Relaxed structures: TiTaGe2Si2

In TiTaGe2Si2, one Ta atom in 6 was replaced by Sc, Nb or Hf. All runs used one cell of 36 atoms, in which the atoms and the lattice relaxed.

Sc substituting for Ta in TiTaGe2Si2 (C2), 1 in 6, relaxed in PBEsol:
36
Lattice="0 8.4238 0 7.3535 4.2119 0.0008 -4.9031 0 -8.693" pbc="T T T"
Ge -2.446 2.852 -8.69
Si 2.446 5.526 -8.686
Si -3.677 0.795 -6.52
Ta -1.226 2.096 -6.519
Ge -3.677 3.505 -6.52
Ge 1.228 3.512 -6.525
Si -1.203 4.938 -6.521
Sc -3.677 6.316 -6.52
Ta 1.225 6.307 -6.519
Ge -1.229 7.724 -6.513
Si 1.201 9.15 -6.518
Si -2.448 1.314 -4.352
Ge 0 2.856 -4.347
Ti -2.446 4.228 -4.338
Ti 2.446 4.223 -4.345
Si 0.005 5.528 -4.346
Ge 2.445 7.064 -4.349
Ti -0.005 8.436 -4.333
Si 2.446 9.766 -4.32
Ge 4.889 11.245 -4.338
Si -1.226 0.735 -2.173
Ta 1.218 2.091 -2.162
Ge -1.226 3.507 -2.173
Ge 3.68 3.507 -2.175
Si 1.232 4.954 -2.185
Ta -1.226 6.311 -2.173
Ta 3.684 6.303 -2.184
Ge 1.222 7.719 -2.171
Si 3.67 9.166 -2.161
Ti -0.005 4.228 -0.009
Ti 4.907 4.224 -0.013
Si 2.456 5.554 -0.026
Ge 0.013 7.033 -0.007
Ge 4.902 7.068 0.001
Ti 2.456 8.435 -0.001
Si 4.897 9.74 0

Nb substituting for Ta in TiTaGe2Si2 (C2), 1 in 6, relaxed in PBEsol:
36
Lattice="0 8.419 0 7.3034 4.2095 -0.0028 -4.8656 0 -8.6897" pbc="T T T"
Ge -2.431 2.863 -8.69
Ti 0.004 4.228 -8.69
Si 0.004 9.726 -8.691
Si -3.649 0.756 -6.517
Ta -1.214 2.089 -6.518
Ge -3.649 3.501 -6.517
Ge 1.223 3.496 -6.519
Si -1.214 4.959 -6.518
Nb -3.649 6.299 -6.517
Ta 1.219 6.298 -6.519
Ge -1.218 7.705 -6.519
Si 1.219 9.168 -6.519
Si -2.432 1.304 -4.345
Ge 0.003 2.861 -4.346
Ti 2.436 4.233 -4.344
Si 0.001 5.517 -4.347
Ge 2.436 7.073 -4.348
Ti 0.001 8.438 -4.347
Ti 4.871 8.435 -4.345
Si 2.437 9.725 -4.347
Ge 4.867 11.279 -4.348
Si -1.216 0.75 -2.172
Ta 1.218 2.089 -2.172
Ge -1.216 3.495 -2.172
Ge 3.653 3.497 -2.173
Si 1.218 4.961 -2.173
Ta -1.216 6.297 -2.172
Ta 3.653 6.299 -2.176
Ge 1.218 7.707 -2.174
Si 3.653 9.171 -2.174
Ti -0.001 4.226 -0.003
Si 2.433 5.516 -0.001
Si 7.303 5.513 -0.002
Ge 0.003 7.069 0.001
Ge 4.868 7.07 -0.002
Ti 2.435 8.442 -0.004

Hf substituting for Ta in TiTaGe2Si2 (C2), 1 in 6, relaxed in PBEsol:
36
Lattice="0 8.4302 0 7.341 4.2151 0.0004 -4.8944 0 -8.6999" pbc="T T T"
Si 2.443 5.531 -8.697
Ti -2.446 8.442 -8.699
Si -3.671 0.778 -6.525
Ta -1.226 2.095 -6.524
Ge -3.671 3.492 -6.525
Ge 1.216 3.512 -6.529
Si -1.205 4.952 -6.527
Hf -3.671 6.315 -6.525
Ta 1.225 6.31 -6.525
Ge -1.216 7.727 -6.52
Si 1.205 9.167 -6.522
Si -2.444 1.316 -4.353
Ti 2.445 4.226 -4.351
Si 0.005 5.526 -4.351
Ge 2.443 7.071 -4.35
Ge -0.002 2.863 -4.349
Ti -2.445 4.236 -4.347
Ti -0.002 8.446 -4.338
Si 2.436 9.749 -4.321
Ge 4.9 11.284 -4.331
Si -1.224 0.747 -2.175
Ta 1.217 2.093 -2.167
Ge -1.224 3.506 -2.175
Ge 3.67 3.505 -2.176
Si 1.226 4.961 -2.184
Ta -1.224 6.309 -2.175
Ta 3.677 6.308 -2.183
Ge 1.223 7.72 -2.174
Si 3.668 9.176 -2.165
Ge 2.451 2.856 0.001
Ti -0.002 4.236 -0.003
Ti 4.896 4.231 -0.012
Si 2.458 5.534 -0.028
Ge -0.006 7.069 -0.018
Ge 4.895 7.078 0
Si 4.889 9.741 0.001
